Tetragonal ReMoO6 from first principles

This crystal was modelled from WMoO6 (P4212; itself made from WO3 by substitution) by replacing W by Re, then rearranging the Mo and Re atoms into a pattern of space group P4/nmm.

Method
Structure relaxed by PBEsol in the program VASP. Relaxed separately: the machine-learned potential PET-MAD-S 1.6.

Computing times, on virtual CPUs of a shared server
Method | k-points | One run
PBEsol (VASP) | 6×6×4 | 3.2 min on 2 CPUs
rSCAN (VASP) | 6×6×4 | 6.2 min on 2 CPUs
PET-MAD-S 1.6 | n/a | under 1 s on 1 CPU
One run is the wall time to compute the 16-atom cell from scratch, at fixed geometry with those k-points, plus any analysis of its bands, orbitals and charges, which differs between methods.

The density of states is a broadened average over interpolated bands, and can be 20% or more from the value at the Fermi level itself. The orbitals' densities at the program's own Fermi level add up to more than the PBEsol density of states. Two such values in three are over 10% too low, and some by half.

Structure
{"space_group": "P4/nmm (No. 129, origin choice 1)", "abc_angstrom": [5.328, 5.328, 7.609], "angles": [90, 90, 90], "sites": [["O", "8j", 0.2514, 0.2486, 0.2501], ["O", "2c", 0.5, 0, 0.4947], ["O", "2c", 0, 0.5, 0.0025], ["Mo", "2c", 0, 0.5, 0.267], ["Re", "2c", 0.5, 0, 0.2353]]}

Stability
At 0 K, PET-MAD-S 1.6 finds it unstable, with imaginary vibration at the zone centre (down to 36i cm⁻¹).

Properties
Formation energy (eV/atom): PBEsol gives −1.832
Volume per atom (Å³): PBEsol gives 13.50, PET-MAD-S 1.6 gives 13.41
Density of states within 0.4 eV of E_F (states/eV per atom): PBEsol gives 0.15

It has no band gap in PBEsol, and the states at the Fermi level are mainly Re d, Mo d and O p.